Relaxed structures from a DFT study of interstitial Pt in Si3N4 (P63/m)

They can include metastable forms and reference structures, such as a clean host or a free molecule. Learned potentials proposed many of the starting structures, and made any amorphous part.

A periodic cell (N48PtSi36, charge +2), relaxed in HSE06:
85
Lattice="3.8028 -6.5866 5.8122 -7.6055 0 5.8122 -3.8028 -6.5866 -5.8122" pbc="T T T"
N -2.773 -8.775 -2.191
N -6.228 -6.396 -2.186
N -2.426 -4.594 -2.171
N -0.981 -11.001 -0.717
Si -3.583 -9.275 -0.74
N -5.184 -8.591 -0.737
N -9.005 -6.772 -0.705
N -1.411 -6.774 -0.726
Si -6.215 -5.445 -0.722
Si -1.59 -5.051 -0.726
N -4.818 -4.421 -0.717
N -1.436 -2.026 -0.709
Si -0.196 -10.499 0.748
N -7.625 -8.806 0.742
N -2.788 -8.757 0.71
N -0.027 -8.787 0.707
Si -6.016 -8.127 0.719
Si -8.988 -7.736 0.744
Si -1.39 -7.734 0.716
N -6.195 -6.404 0.72
N -2.421 -4.587 0.73
Si -4.022 -3.902 0.733
Si -2.247 -1.534 0.742
N -3.855 -2.163 0.768
Si 1.368 -5.469 2.13
Si -7.446 -2.72 2.122
Si -2.391 -12.025 2.181
Si -5.363 -11.529 2.183
N -3.761 -10.979 2.16
N -1 -11.015 2.188
Si -3.582 -9.25 2.16
N -5.18 -8.582 2.164
N -9.027 -6.787 2.184
N -1.378 -6.78 2.178
Si -6.215 -5.454 2.17
Si -9.202 -5.065 2.193
Si -1.58 -5.056 2.168
N -7.592 -4.413 2.193
N -4.832 -4.402 2.183
N 0.041 -4.399 2.178
Si 0.199 -2.663 2.184
N -1.395 -1.988 2.183
Si -0.221 -10.512 3.645
N -7.62 -8.764 3.612
N -0.041 -8.784 3.645
N -2.803 -8.749 3.618
Si 1.561 -8.234 3.62
Si -6.01 -8.113 3.612
Si -8.997 -7.722 3.636
Si -1.412 -7.738 3.623
N -6.185 -6.391 3.621
N 1.694 -6.444 3.589
N -2.407 -4.602 3.623
Si -4.002 -3.927 3.621
N -3.844 -2.191 3.627
N -6.768 -1.938 3.596
Si -2.222 -1.535 3.638
N -6.136 -11.053 3.666
Si -7.764 -10.457 3.682
Si -5.171 -1.123 3.674
N 0.054 -4.427 5.037
Si -5.362 -11.621 5.115
N -3.776 -10.979 5.097
Si -3.608 -9.266 5.057
N -5.188 -8.564 5.067
N -1.414 -6.785 5.08
Si -6.223 -5.439 5.06
Si 1.446 -5.441 5.098
Si -1.554 -5.057 5.063
N -7.587 -4.371 5.063
N -4.812 -4.418 5.08
Si -7.445 -2.66 5.114
N -6.221 -11.2 6.55
N -2.821 -8.763 6.521
Si -6.046 -8.143 6.502
Si -1.445 -7.736 6.52
N -6.206 -6.405 6.509
N 1.415 -6.393 6.538
N -2.366 -4.565 6.513
Si -3.962 -3.931 6.503
N -6.596 -2.172 6.537
N -5.273 -8.712 7.95
N -1.691 -6.732 8.029
N -4.642 -4.651 8.022
Pt -3.803 -6.59 8.707

A periodic cell (N48PtSi36, charge +4), relaxed in DD-RSH-CAM:
85
Lattice="3.8028 -6.5866 5.8122 -7.6055 0 5.8122 -3.8028 -6.5866 -5.8122" pbc="T T T"
N -2.763 -8.796 -2.184
N -6.262 -6.389 -2.185
N -2.422 -4.564 -2.184
N -1.018 -10.962 -0.692
Si -3.592 -9.261 -0.732
N -5.187 -8.572 -0.729
N -9.003 -6.819 -0.691
N -1.406 -6.777 -0.729
Si -6.246 -5.437 -0.733
Si -1.605 -5.052 -0.732
N -4.85 -4.403 -0.73
N -1.424 -1.972 -0.692
N -2.778 -8.764 0.718
Si -6.024 -8.116 0.72
Si -1.382 -7.73 0.72
N -6.223 -6.391 0.715
N -2.443 -4.595 0.717
Si -4.038 -3.907 0.72
Si -0.201 -10.476 0.761
N -7.623 -8.818 0.753
N 0.023 -8.766 0.752
Si -8.991 -7.767 0.764
N -3.844 -2.171 0.752
Si -2.251 -1.509 0.762
Si -5.372 -11.588 2.115
Si 1.296 -5.432 2.116
Si -7.368 -2.732 2.115
Si -2.408 -12.015 2.194
N -3.806 -10.98 2.181
N -1.023 -10.992 2.188
Si -3.596 -9.248 2.157
N -5.207 -8.604 2.172
N -9.025 -6.797 2.19
N -1.367 -6.779 2.173
Si -6.231 -5.442 2.156
Si -9.221 -5.087 2.194
Si -1.615 -5.062 2.157
N -7.626 -4.392 2.18
N -4.866 -4.371 2.173
N -0.01 -4.377 2.181
Si 0.185 -2.648 2.194
N -1.395 -1.963 2.19
N -6.387 -11.448 3.606
Si -0.231 -10.508 3.642
N -7.608 -8.775 3.62
N -2.803 -8.763 3.61
N -0.02 -8.775 3.619
Si -6.014 -8.08 3.606
Si -9.003 -7.726 3.644
Si -1.418 -7.74 3.606
N -6.21 -6.37 3.61
N 1.682 -6.38 3.607
N -2.432 -4.618 3.61
Si -4.011 -3.933 3.607
N -3.817 -2.204 3.62
N -6.74 -1.924 3.607
Si -2.211 -1.52 3.643
Si -7.867 -10.435 3.686
Si 1.546 -8.168 3.685
Si -5.123 -1.148 3.685
N -3.85 -10.989 5.048
Si -3.625 -9.278 5.037
Si -6.244 -5.402 5.038
Si -1.576 -5.072 5.038
N -7.611 -4.35 5.047
N 0.017 -4.41 5.048
Si -5.399 -11.705 5.139
N -5.201 -8.563 5.061
N -1.406 -6.795 5.061
Si 1.41 -5.395 5.139
N -4.836 -4.394 5.061
Si -7.458 -2.65 5.14
N -2.809 -8.794 6.492
Si -6.033 -8.049 6.472
Si -1.435 -7.773 6.472
N -6.232 -6.349 6.492
N -2.403 -4.609 6.492
Si -3.975 -3.931 6.472
N -6.229 -11.191 6.551
N 1.382 -6.372 6.551
N -6.597 -2.187 6.551
N -5.046 -8.307 8.006
N -1.703 -6.789 8.004
N -4.691 -4.657 8.006
Pt -3.813 -6.585 8.709

A periodic cell (N48PtSi36, charge +3, net moment 1 μB), relaxed in DD-RSH-CAM:
85
Lattice="3.8028 -6.5866 5.8122 -7.6055 0 5.8122 -3.8028 -6.5866 -5.8122" pbc="T T T"
N -2.772 -8.785 -2.186
N -6.252 -6.386 -2.18
N -2.427 -4.586 -2.189
N -1.035 -10.983 -0.701
Si -3.601 -9.249 -0.728
N -5.19 -8.555 -0.725
N -8.976 -6.821 -0.703
N -1.396 -6.781 -0.734
Si -6.25 -5.435 -0.731
Si -1.6 -5.055 -0.738
N -4.848 -4.414 -0.73
N -1.415 -1.95 -0.707
Si -0.211 -10.491 0.75
N -2.781 -8.754 0.718
N 0.02 -8.777 0.745
Si -6.029 -8.113 0.726
Si -1.379 -7.733 0.719
N -6.233 -6.387 0.721
N -2.44 -4.613 0.713
Si -4.029 -3.919 0.716
N -3.817 -2.199 0.726
N -7.622 -8.829 0.759
Si -8.983 -7.768 0.751
Si -2.243 -1.504 0.753
Si -5.349 -11.634 2.116
Si 1.269 -5.443 2.149
Si -7.373 -2.701 2.12
Si -2.42 -12.013 2.194
N -3.803 -10.961 2.187
N -1.024 -11.002 2.184
Si -3.596 -9.238 2.163
N -5.202 -8.582 2.177
N -9.011 -6.8 2.184
N -1.378 -6.782 2.168
Si -6.238 -5.433 2.161
Si -9.217 -5.086 2.186
Si -1.616 -5.065 2.159
N -7.628 -4.373 2.177
N -4.858 -4.382 2.174
N -0.024 -4.362 2.17
Si 0.183 -2.643 2.186
N -1.391 -1.951 2.186
N -6.367 -11.458 3.597
Si -0.23 -10.516 3.637
N -7.607 -8.795 3.623
N -2.803 -8.753 3.616
N -0.024 -8.794 3.613
Si -6.017 -8.082 3.614
Si -8.996 -7.735 3.639
Si -1.407 -7.742 3.606
N -6.223 -6.368 3.616
N 1.44 -6.368 3.643
N -2.435 -4.631 3.614
Si -4.009 -3.938 3.614
N -3.802 -2.219 3.63
N -6.712 -1.916 3.595
Si -2.21 -1.516 3.641
Si -7.862 -10.467 3.68
Si 1.523 -8.121 3.684
Si -5.095 -1.138 3.651
Si -6.252 -5.401 5.05
Si -1.584 -5.077 5.047
N -7.613 -4.339 5.041
Si -5.395 -11.708 5.123
N -3.846 -10.977 5.055
Si -3.615 -9.264 5.05
N -5.197 -8.551 5.073
N -1.396 -6.798 5.058
Si 1.36 -5.403 5.13
N -4.834 -4.405 5.07
N -0.009 -4.382 5.074
Si -7.448 -2.632 5.116
N -6.234 -11.204 6.54
N -2.791 -8.771 6.501
Si -6.037 -8.047 6.489
Si -1.383 -7.765 6.482
N -6.259 -6.346 6.503
N -2.411 -4.631 6.507
Si -3.984 -3.949 6.496
N -6.598 -2.176 6.542
N 1.373 -6.37 6.554
N -5.065 -8.296 8.015
N -1.464 -6.8 7.968
N -4.719 -4.665 8.017
Pt -3.814 -6.584 8.713

A periodic cell (N48PtSi36, charge +2, net moment 2 μB), relaxed in DD-RSH-CAM:
85
Lattice="3.8028 -6.5866 5.8122 -7.6055 0 5.8122 -3.8028 -6.5866 -5.8122" pbc="T T T"
N -2.78 -8.791 -2.179
N -6.23 -6.393 -2.179
N -2.427 -4.602 -2.18
N -1.024 -10.988 -0.71
Si -3.6 -9.272 -0.726
N -5.186 -8.571 -0.726
N -9.01 -6.814 -0.71
N -1.416 -6.796 -0.725
Si -6.236 -5.442 -0.726
Si -1.601 -5.072 -0.727
N -4.836 -4.419 -0.726
N -1.403 -1.986 -0.709
Si -0.21 -10.5 0.746
N -7.619 -8.804 0.737
N -2.788 -8.772 0.723
N 0.003 -8.787 0.737
Si -6.023 -8.119 0.724
Si -8.995 -7.764 0.745
Si -1.389 -7.749 0.723
N -6.208 -6.395 0.723
N -2.438 -4.62 0.723
Si -4.024 -3.919 0.723
N -3.823 -2.195 0.737
Si -2.233 -1.525 0.746
Si -5.372 -11.617 2.149
Si 1.318 -5.436 2.149
Si -7.383 -2.734 2.148
Si -2.413 -12.024 2.19
N -3.799 -10.984 2.181
N -1.016 -11.011 2.187
Si -3.599 -9.261 2.169
N -5.198 -8.589 2.178
N -9.033 -6.809 2.186
N -1.394 -6.798 2.176
Si -6.226 -5.449 2.169
Si -9.212 -5.093 2.189
Si -1.611 -5.077 2.17
N -7.618 -4.414 2.18
N -4.844 -4.4 2.176
N -0.018 -4.391 2.18
Si 0.19 -2.671 2.19
N -1.386 -1.969 2.186
N -6.3 -11.312 3.627
Si -0.222 -10.516 3.641
N -7.612 -8.778 3.629
N -2.805 -8.767 3.623
N -0.023 -8.793 3.629
Si -6.018 -8.099 3.62
Si -1.409 -7.753 3.62
Si -9.004 -7.742 3.641
N -6.197 -6.383 3.623
N 1.517 -6.393 3.627
N -2.435 -4.636 3.623
Si -4.011 -3.934 3.619
N -3.804 -2.214 3.629
N -6.654 -2.082 3.626
Si -2.211 -1.527 3.64
Si -7.848 -10.458 3.661
Si 1.551 -8.161 3.661
Si -5.14 -1.169 3.661
Si -5.395 -11.681 5.114
N -3.825 -10.991 5.073
Si -3.612 -9.278 5.064
N -5.196 -8.571 5.074
N -1.411 -6.806 5.075
Si -6.235 -5.428 5.064
Si 1.384 -5.424 5.114
Si -1.589 -5.08 5.063
N -7.611 -4.387 5.072
N -4.829 -4.411 5.074
N 0.001 -4.41 5.073
Si -7.426 -2.682 5.113
N -6.232 -11.207 6.547
N -2.798 -8.79 6.519
Si -6.033 -8.097 6.508
Si -1.403 -7.768 6.508
N -6.22 -6.378 6.519
N 1.393 -6.385 6.547
N -2.419 -4.619 6.519
Si -4.002 -3.923 6.508
N -6.598 -2.194 6.547
N -5.128 -8.466 7.995
N -1.536 -6.798 7.995
N -4.773 -4.523 7.995
Pt -3.812 -6.596 8.717

A periodic cell (N48PtSi36, charge +1, net moment 1 μB), relaxed in DD-RSH-CAM:
85
Lattice="3.8028 -6.5866 5.8122 -7.6055 0 5.8122 -3.8028 -6.5866 -5.8122" pbc="T T T"
N -2.793 -8.765 -2.157
N -6.201 -6.38 -2.169
N -2.413 -4.61 -2.165
N -1.024 -10.987 -0.701
Si -3.607 -9.266 -0.714
N -5.193 -8.567 -0.714
N -9.052 -6.797 -0.716
N -1.405 -6.798 -0.709
Si -6.215 -5.431 -0.717
Si -1.589 -5.077 -0.71
N -4.812 -4.412 -0.722
N -1.363 -1.963 -0.712
Si -0.207 -10.498 0.747
N -2.792 -8.77 0.735
N 0.007 -8.775 0.743
N -7.607 -8.75 0.731
Si -6.013 -8.092 0.734
Si -9.007 -7.736 0.744
Si -1.393 -7.75 0.735
N -6.176 -6.375 0.735
N -2.429 -4.623 0.736
Si -4.01 -3.915 0.735
N -3.784 -2.197 0.735
Si -2.198 -1.516 0.744
Si -2.409 -12.015 2.199
Si -5.398 -11.626 2.215
N -3.809 -10.989 2.19
N -1.011 -10.995 2.197
Si -3.595 -9.266 2.185
N -5.186 -8.574 2.184
N -9.035 -6.802 2.197
N -1.403 -6.799 2.183
Si -6.205 -5.442 2.189
Si 1.368 -5.396 2.225
Si -9.199 -5.085 2.199
Si -1.605 -5.074 2.188
N -7.605 -4.428 2.202
N -4.818 -4.405 2.19
N -0.019 -4.394 2.198
Si -7.349 -2.741 2.192
Si 0.207 -2.676 2.2
N -1.373 -1.967 2.196
Si -0.196 -10.498 3.646
N -2.779 -8.777 3.634
N 0.023 -8.779 3.631
Si -6.006 -8.107 3.641
Si -1.374 -7.756 3.626
N -6.159 -6.38 3.649
N -2.44 -4.629 3.645
Si -4.012 -3.897 3.636
N -3.809 -2.18 3.628
Si -2.214 -1.515 3.642
N -6.24 -11.182 3.655
Si -7.827 -10.463 3.667
N -7.599 -8.761 3.661
Si 1.606 -8.091 3.658
Si -8.996 -7.745 3.65
N 1.409 -6.366 3.658
N -6.575 -2.228 3.653
Si -5.207 -1.176 3.662
Si -5.403 -11.657 5.104
N -3.809 -11.003 5.085
Si -3.581 -9.301 5.078
N -5.168 -8.582 5.09
N -1.408 -6.812 5.086
Si -6.201 -5.415 5.083
Si 1.374 -5.422 5.118
Si -1.606 -5.087 5.087
N -7.6 -4.411 5.117
N -4.834 -4.363 5.092
N -0.022 -4.398 5.114
Si -7.396 -2.693 5.109
N -2.718 -8.888 6.529
Si -6.01 -8.138 6.53
Si -1.368 -7.781 6.519
N -6.222 -11.191 6.561
N -6.057 -6.368 6.569
N 1.404 -6.378 6.562
N -2.498 -4.675 6.564
Si -4.059 -3.849 6.553
N -6.591 -2.186 6.556
Pt -3.801 -6.588 7.277
N -5.108 -8.503 7.993
N -1.548 -6.809 7.987
N -4.888 -4.288 8.028

A periodic cell (N48PtSi36), relaxed in DD-RSH-CAM:
85
Lattice="3.8028 -6.5866 5.8122 -7.6055 0 5.8122 -3.8028 -6.5866 -5.8122" pbc="T T T"
N -2.782 -8.773 -2.176
N -6.203 -6.381 -2.176
N -2.421 -4.612 -2.177
N -1.008 -11.016 -0.718
Si -3.596 -9.257 -0.721
N -5.174 -8.542 -0.723
N -9.034 -6.796 -0.719
N -1.427 -6.8 -0.725
Si -6.216 -5.434 -0.721
Si -1.597 -5.075 -0.721
N -4.808 -4.424 -0.724
N -1.367 -1.956 -0.72
Si -0.205 -10.507 0.736
N -7.613 -8.781 0.728
N -2.784 -8.768 0.73
N 0 -8.792 0.727
Si -6.018 -8.104 0.729
Si -8.996 -7.745 0.736
Si -1.382 -7.747 0.728
N -6.199 -6.379 0.731
N -2.424 -4.616 0.729
Si -4.008 -3.91 0.729
N -3.796 -2.19 0.727
Si -2.206 -1.514 0.737
Si -2.424 -12.011 2.191
Si -5.415 -11.63 2.185
N -3.807 -10.982 2.186
N -1.011 -11.005 2.188
Si -3.598 -9.266 2.178
N -5.178 -8.548 2.18
N -9.024 -6.798 2.187
N -1.42 -6.799 2.18
Si 1.372 -5.465 2.184
Si -6.224 -5.426 2.181
Si -9.186 -5.071 2.189
Si -1.587 -5.072 2.179
N -7.604 -4.386 2.185
N -4.811 -4.418 2.179
N 0.004 -4.398 2.186
Si -7.362 -2.668 2.185
Si 0.204 -2.686 2.19
N -1.373 -1.964 2.188
Si -0.205 -10.502 3.639
N -7.607 -8.782 3.64
N -2.785 -8.771 3.628
N -0.002 -8.786 3.639
Si -6.012 -8.105 3.633
Si -8.991 -7.747 3.638
Si -1.386 -7.743 3.633
N -6.201 -6.38 3.629
N -2.422 -4.615 3.629
Si -4.011 -3.917 3.632
N -3.799 -2.197 3.64
Si -2.211 -1.517 3.639
N -6.183 -11.125 3.667
Si -7.799 -10.498 3.656
Si 1.581 -8.095 3.654
N 1.315 -6.382 3.666
N -6.54 -2.261 3.668
Si -5.19 -1.174 3.655
Si -5.381 -11.651 5.104
N -3.795 -10.989 5.091
Si -3.588 -9.278 5.077
N -5.167 -8.544 5.091
N -1.428 -6.792 5.091
Si -6.239 -5.428 5.076
Si 1.37 -5.426 5.103
Si -1.581 -5.058 5.078
N -7.618 -4.396 5.091
N -4.813 -4.429 5.09
N 0.004 -4.383 5.092
Si -7.398 -2.691 5.104
N -2.734 -8.847 6.515
Si -6.024 -8.097 6.526
Si -1.387 -7.756 6.527
N -6.291 -6.384 6.515
N -2.383 -4.537 6.517
Si -4 -3.912 6.528
N -6.221 -11.2 6.554
N 1.402 -6.377 6.555
N -6.588 -2.189 6.555
N -5.169 -8.529 7.997
N -1.441 -6.8 7.999
Pt -3.805 -6.595 7.989
N -4.801 -4.434 7.999

A periodic cell (N48PtSi36, charge -1, net moment 1 μB), relaxed in DD-RSH-CAM:
85
Lattice="3.8028 -6.5866 5.8122 -7.6055 0 5.8122 -3.8028 -6.5866 -5.8122" pbc="T T T"
N -2.784 -8.761 -2.17
N -6.192 -6.384 -2.17
N -2.431 -4.62 -2.17
N -1.021 -11.007 -0.725
Si -3.594 -9.259 -0.718
N -5.165 -8.53 -0.72
N -9.02 -6.788 -0.725
N -1.441 -6.797 -0.72
Si -6.219 -5.434 -0.718
Si -1.595 -5.072 -0.718
N -4.803 -4.438 -0.72
N -1.367 -1.97 -0.724
Si -0.219 -10.516 0.736
N -7.609 -8.757 0.716
N -2.795 -8.776 0.738
N -0.022 -8.801 0.716
Si -6.016 -8.092 0.73
Si -1.394 -7.754 0.73
Si -8.996 -7.729 0.735
N -6.2 -6.368 0.738
N -2.412 -4.622 0.737
Si -3.998 -3.919 0.73
N -3.778 -2.207 0.716
Si -2.194 -1.522 0.736
Si -2.461 -12.02 2.19
N -3.848 -10.998 2.185
N -1.035 -11.011 2.187
Si -3.618 -9.288 2.182
N -5.18 -8.532 2.182
N -9.018 -6.775 2.187
N -1.433 -6.809 2.182
Si -6.233 -5.398 2.182
Si -1.557 -5.078 2.182
Si -9.177 -5.035 2.189
N -4.796 -4.425 2.182
N 0.039 -4.424 2.185
N -7.599 -4.345 2.185
Si 0.23 -2.712 2.189
N -1.356 -1.981 2.187
Si -0.217 -10.511 3.636
N -2.798 -8.777 3.626
Si -6.01 -8.09 3.636
Si -8.994 -7.733 3.636
Si -1.399 -7.748 3.637
N -6.2 -6.365 3.626
N -2.409 -4.623 3.626
Si -4 -3.926 3.637
Si -2.199 -1.522 3.635
N -6.191 -11.1 3.673
Si -7.81 -10.473 3.65
N -7.604 -8.756 3.652
N -0.025 -8.795 3.652
Si 1.565 -8.117 3.65
N 1.299 -6.402 3.673
N -6.516 -2.264 3.672
N -3.78 -2.213 3.652
Si -5.163 -1.176 3.65
Si -5.39 -11.645 5.095
N -3.799 -10.989 5.091
Si -3.589 -9.279 5.082
N -5.169 -8.545 5.093
N -1.426 -6.793 5.093
Si -6.239 -5.428 5.082
Si 1.37 -5.436 5.095
Si -1.58 -5.058 5.082
N -7.616 -4.392 5.091
N -4.813 -4.427 5.093
N 0.006 -4.385 5.091
Si -7.388 -2.686 5.095
N -6.234 -11.212 6.548
N -2.711 -8.858 6.504
Si -6.04 -8.114 6.531
Si -1.364 -7.762 6.532
N -6.314 -6.4 6.503
N 1.417 -6.383 6.549
N -2.383 -4.508 6.504
Si -4.005 -3.889 6.532
N -6.59 -2.172 6.549
Si -3.582 -9.165 7.994
N -5.28 -8.666 7.996
N -1.266 -6.828 7.998
Pt -3.803 -6.59 7.984
Si -6.143 -5.494 7.994
Si -1.683 -5.108 7.995
N -4.864 -4.271 7.998

A periodic cell (N48PtSi36, charge -2), relaxed in DD-RSH-CAM:
85
Lattice="3.8028 -6.5866 5.8122 -7.6055 0 5.8122 -3.8028 -6.5866 -5.8122" pbc="T T T"
N -2.821 -8.747 -2.193
N -6.161 -6.36 -2.193
N -2.425 -4.658 -2.193
N -5.202 -8.554 -0.753
N -1.402 -6.819 -0.752
N -4.805 -4.395 -0.752
N -1.12 -10.876 -0.687
Si -3.614 -9.253 -0.74
N -8.848 -6.765 -0.683
Si -6.205 -5.422 -0.739
Si -1.592 -5.094 -0.739
N -1.432 -2.123 -0.689
Si -0.217 -10.483 0.718
N -7.593 -8.786 0.716
N -0.005 -8.772 0.716
N -2.809 -8.725 0.71
Si -6.009 -8.107 0.707
Si -8.967 -7.746 0.717
Si -1.385 -7.741 0.708
N -6.148 -6.382 0.711
N -2.449 -4.659 0.712
Si -4.014 -3.919 0.708
N -3.811 -2.208 0.712
Si -2.224 -1.538 0.718
N -3.759 -10.958 2.143
N -7.609 -4.441 2.144
N -0.039 -4.368 2.146
Si -2.395 -12.013 2.162
Si -5.353 -11.635 2.157
N -0.996 -10.979 2.182
Si -3.579 -9.244 2.172
N -5.168 -8.551 2.158
N -9.009 -6.825 2.183
N -1.419 -6.79 2.159
Si -6.214 -5.457 2.173
Si 1.345 -5.407 2.157
Si -9.204 -5.099 2.163
Si -1.617 -5.066 2.174
N -4.822 -4.423 2.158
Si -7.399 -2.722 2.158
Si 0.189 -2.657 2.162
N -1.405 -1.964 2.182
N -6.05 -11.013 3.621
Si -7.807 -10.707 3.624
Si -0.169 -10.456 3.622
N -7.616 -8.874 3.62
N -2.752 -8.745 3.619
N 0.078 -8.75 3.619
Si -6.044 -8.177 3.617
Si 1.753 -8.015 3.624
Si -8.967 -7.806 3.621
Si -1.313 -7.736 3.617
N -6.196 -6.423 3.619
N 1.181 -6.327 3.62
N -2.463 -4.597 3.619
Si -4.059 -3.85 3.617
N -6.517 -2.421 3.621
N -3.88 -2.14 3.619
Si -2.278 -1.509 3.621
Si -5.373 -1.048 3.624
Si -5.355 -11.644 5.083
N -3.764 -10.954 5.098
Si -3.573 -9.24 5.071
N -5.165 -8.543 5.075
N -1.426 -6.79 5.072
Si -6.214 -5.462 5.07
Si 1.355 -5.406 5.084
Si -1.621 -5.063 5.069
N -7.604 -4.439 5.097
N -4.817 -4.43 5.073
N -0.038 -4.375 5.094
Si -7.406 -2.716 5.082
N -6.242 -11.221 6.519
N -2.774 -8.758 6.537
Si -6.014 -8.125 6.529
Si -1.365 -7.734 6.53
N -6.198 -6.394 6.536
N 1.433 -6.386 6.518
N -2.437 -4.611 6.535
Si -4.028 -3.905 6.529
N -6.597 -2.158 6.518
N -5.222 -8.698 7.937
N -1.259 -6.759 7.932
N -4.919 -4.307 7.936
Pt -3.804 -6.592 9.457

A periodic cell (N48PtSi36, charge +2), relaxed in DD-RSH-CAM:
85
Lattice="3.8028 -6.5866 5.8122 -7.6055 0 5.8122 -3.8028 -6.5866 -5.8122" pbc="T T T"
N -2.778 -8.777 -2.191
N -6.222 -6.389 -2.186
N -2.42 -4.601 -2.174
N -0.975 -10.997 -0.718
Si -3.588 -9.274 -0.741
N -5.188 -8.586 -0.738
N -9.005 -6.778 -0.707
N -1.412 -6.78 -0.728
Si -6.212 -5.438 -0.723
Si -1.59 -5.057 -0.727
N -4.812 -4.418 -0.719
N -1.443 -2.022 -0.71
Si -0.188 -10.498 0.746
N -7.622 -8.805 0.741
N -2.793 -8.759 0.711
N -0.028 -8.786 0.708
Si -6.015 -8.12 0.72
Si -8.991 -7.742 0.743
Si -1.394 -7.738 0.715
N -6.193 -6.397 0.719
N -2.418 -4.591 0.73
Si -4.018 -3.903 0.733
Si -2.25 -1.527 0.74
N -3.855 -2.164 0.767
Si 1.37 -5.458 2.129
Si -7.458 -2.722 2.121
Si -2.386 -12.021 2.179
Si -5.356 -11.536 2.185
N -3.758 -10.977 2.161
N -0.996 -11.011 2.185
Si -3.589 -9.248 2.161
N -5.185 -8.577 2.166
N -9.025 -6.793 2.183
N -1.384 -6.789 2.179
Si -6.211 -5.45 2.17
Si -9.199 -5.072 2.19
Si -1.583 -5.065 2.169
N -7.592 -4.414 2.192
N -4.828 -4.4 2.184
N 0.034 -4.399 2.178
Si 0.196 -2.662 2.182
N -1.398 -1.988 2.18
Si -0.214 -10.516 3.643
N -7.618 -8.764 3.612
N -2.807 -8.753 3.619
N -0.045 -8.787 3.643
Si 1.553 -8.228 3.621
Si -6.012 -8.105 3.615
Si -9 -7.728 3.634
Si -1.417 -7.743 3.626
N -6.186 -6.384 3.622
N 1.683 -6.439 3.585
N -2.404 -4.602 3.624
Si -3.998 -3.929 3.623
N -3.837 -2.192 3.627
N -6.768 -1.949 3.593
Si -2.22 -1.526 3.635
N -6.131 -11.063 3.665
Si -7.754 -10.456 3.684
Si -5.172 -1.132 3.676
N 0.052 -4.426 5.038
Si -5.358 -11.627 5.115
N -3.775 -10.977 5.097
Si -3.614 -9.265 5.058
N -5.193 -8.563 5.069
N -1.416 -6.79 5.082
Si -6.22 -5.435 5.062
Si 1.45 -5.433 5.096
Si -1.553 -5.063 5.065
N -7.589 -4.372 5.063
N -4.808 -4.416 5.083
Si -7.455 -2.66 5.113
N -6.215 -11.201 6.548
N -2.828 -8.766 6.523
Si -6.05 -8.137 6.502
Si -1.45 -7.744 6.52
N -6.205 -6.399 6.512
N 1.416 -6.386 6.535
N -2.36 -4.569 6.516
Si -3.953 -3.931 6.503
N -6.601 -2.174 6.533
N -5.277 -8.7 7.952
N -1.685 -6.739 8.031
N -4.639 -4.642 8.023
Pt -3.802 -6.588 8.72

A periodic cell (N48PtSi36), relaxed in HSE06:
85
Lattice="3.8028 -6.5866 5.8122 -7.6055 0 5.8122 -3.8028 -6.5866 -5.8122" pbc="T T T"
N -2.796 -8.747 -2.18
N -6.178 -6.376 -2.183
N -2.433 -4.63 -2.18
N -1.024 -10.986 -0.725
Si -3.591 -9.253 -0.728
N -5.182 -8.565 -0.732
N -9.004 -6.791 -0.723
N -1.4 -6.79 -0.73
Si -6.219 -5.434 -0.73
Si -1.597 -5.068 -0.728
N -4.827 -4.402 -0.731
N -1.381 -1.978 -0.725
Si -0.212 -10.494 0.726
N -7.605 -8.783 0.721
N -2.782 -8.755 0.723
N 0.002 -8.778 0.721
Si -6.017 -8.11 0.717
Si -8.985 -7.74 0.729
Si -1.376 -7.741 0.718
N -6.192 -6.384 0.721
N -2.433 -4.614 0.723
Si -4.016 -3.905 0.717
N -3.806 -2.193 0.721
Si -2.213 -1.519 0.726
Si -2.424 -12.016 2.175
Si -5.387 -11.658 2.198
N -3.803 -10.966 2.178
N -1.024 -10.991 2.175
Si -3.594 -9.25 2.172
N -5.187 -8.565 2.168
N -9.008 -6.786 2.177
N -1.397 -6.794 2.169
Si -6.215 -5.433 2.17
Si 1.383 -5.419 2.198
Si -9.197 -5.061 2.176
Si -1.597 -5.071 2.171
N -7.597 -4.395 2.178
N -4.825 -4.395 2.168
N -0.009 -4.392 2.177
Si -7.405 -2.676 2.197
Si 0.214 -2.672 2.175
N -1.376 -1.976 2.175
N -6.249 -11.212 3.63
Si -7.827 -10.479 3.637
Si -0.212 -10.507 3.626
N -7.615 -8.768 3.628
N -0.003 -8.795 3.627
N -2.787 -8.744 3.625
Si -6.024 -8.117 3.62
Si 1.583 -8.122 3.637
Si -8.995 -7.734 3.627
Si -1.365 -7.745 3.619
N -6.179 -6.385 3.623
N 1.429 -6.389 3.63
N -2.442 -4.625 3.623
Si -4.019 -3.893 3.62
N -6.587 -2.152 3.629
N -3.789 -2.189 3.627
Si -2.202 -1.514 3.626
Si -5.164 -1.151 3.637
Si -5.399 -11.652 5.084
N -3.799 -10.984 5.081
Si -3.604 -9.266 5.06
N -5.223 -8.646 5.056
N -1.306 -6.785 5.054
Si -6.222 -5.417 5.057
Si 1.383 -5.432 5.084
Si -1.58 -5.074 5.057
N -7.613 -4.39 5.081
N 0.004 -4.382 5.08
N -4.88 -4.32 5.055
Si -7.394 -2.67 5.082
N -6.235 -11.208 6.536
N -2.808 -8.738 6.533
Si -5.993 -8.129 6.533
Si -1.371 -7.708 6.533
Pt -3.801 -6.578 6.531
N -6.162 -6.369 6.533
N 1.419 -6.379 6.536
N -2.436 -4.649 6.532
Si -4.046 -3.917 6.534
N -6.592 -2.166 6.534
N -5.224 -8.647 8.01
N -1.304 -6.783 8.01
N -4.882 -4.319 8.011
